Monoclinic Hf3Si3P8 from first principles

This crystal was modelled from Hf3Si3N8 (C2; itself made from Si3N4 by substitution) by replacing N by P.

The geometry is from r2SCAN (VASP, 520 eV cutoff) under symmetry constraints. Values from PBEsol (VASP) and the machine-learned potential PET-OMat-S+D3(BJ) follow a separate relaxation.

Computing times, on virtual CPUs of a shared server
Method | k-points | One run
r2SCAN (VASP) | 4×4×4 | not given
r2SCAN (GPAW) | 4×4×4 | 6.6 min on 8 CPUs
PBEsol (VASP) | 4×4×4 | not given
rSCAN (VASP) | 4×4×4 | not given
PET-OMat-S+D3(BJ) | n/a | under 1 s on 1 CPU
One run is the wall time to compute the 14-atom cell from scratch, at fixed geometry with those k-points, plus any analysis of its bands, orbitals and charges, which differs between methods.

The formation energy's elemental references include orthorhombic P.

The crystal is monoclinic (C2). Its primitive cell in fractional coordinates:
a, b, c = 7.224, 7.224, 7.604 Å; α, β, γ = 122.83°, 122.83°, 72.84°
P 0.0576 0.9642 0.2405
P 0.9969 0.4376 0.7245
P 0.533 0.0569 0.7925
P 0.5624 0.0031 0.2755
P 0.0358 0.9424 0.7595
P 0.4278 0.5406 0.7439
P 0.9431 0.467 0.2075
P 0.4594 0.5722 0.2561
Si 0.2416 0.7584 0
Si 0.7623 0.7473 0.3928
Si 0.2527 0.2377 0.6072
Hf 0.7435 0.2604 0.7475
Hf 0.2442 0.7558 0.5
Hf 0.7396 0.2565 0.2525

Hf has 6 P at 2.54 to 2.68 Å.

Property | Method and value
Formation energy (eV/atom) | r2SCAN gives −0.437, PBEsol gives −0.378, PET-OMat-S+D3(BJ) gives −0.359
Volume per atom (Å³) | r2SCAN gives 20.01, PBEsol gives 19.31, PET-OMat-S+D3(BJ) gives 19.26
Bulk modulus (GPa) | PET-OMat-S+D3(BJ) gives 77

It has no band gap in r2SCAN.

At 0 K, PET-OMat-S+D3(BJ) finds no imaginary vibration at the zone centre.